Relaxed structures: Ta7Mo

In Ta7Mo, every Mo atom was replaced by V, Cr or Nb. Each began in the structure of Ta7Mo, and the atoms and the lattice relaxed within its symmetry.

Ta7Mo (Pmmm), relaxed in PBEsol (VASP):
{"group": "Pmmm", "cell": {"a": 3.254, "b": 4.625, "c": 9.22}, "sites": [["Mo", "1h", 0.5, 0.5, 0.5], ["Ta", "1a", 0, 0, 0], ["Ta", "1c", 0, 0, 0.5], ["Ta", "1f", 0.5, 0.5, 0], ["Ta", "2r", 0, 0.5, 0.2602], ["Ta", "2s", 0.5, 0, 0.247]]}

Ta7V (Pmmm), relaxed in PBEsol (VASP):
{"group": "Pmmm", "cell": {"a": 3.251, "b": 4.6, "c": 9.169}, "sites": [["Ta", "1a", 0, 0, 0], ["Ta", "1c", 0, 0, 0.5], ["Ta", "1f", 0.5, 0.5, 0], ["Ta", "2r", 0, 0.5, 0.2622], ["Ta", "2s", 0.5, 0, 0.2523], ["V", "1h", 0.5, 0.5, 0.5]]}

Ta7Cr (Pmmm), relaxed in PBEsol (VASP):
{"group": "Pmmm", "cell": {"a": 3.226, "b": 4.608, "c": 9.094}, "sites": [["Cr", "1h", 0.5, 0.5, 0.5], ["Ta", "1a", 0, 0, 0], ["Ta", "1c", 0, 0, 0.5], ["Ta", "1f", 0.5, 0.5, 0], ["Ta", "2r", 0, 0.5, 0.27], ["Ta", "2s", 0.5, 0, 0.2512]]}

Ta7Nb (Pmmm), relaxed in PBEsol (VASP):
{"group": "Pmmm", "cell": {"a": 3.283, "b": 4.64, "c": 9.277}, "sites": [["Nb", "1h", 0.5, 0.5, 0.5], ["Ta", "1a", 0, 0, 0], ["Ta", "1c", 0, 0, 0.5], ["Ta", "1f", 0.5, 0.5, 0], ["Ta", "2r", 0, 0.5, 0.2519], ["Ta", "2s", 0.5, 0, 0.2482]]}
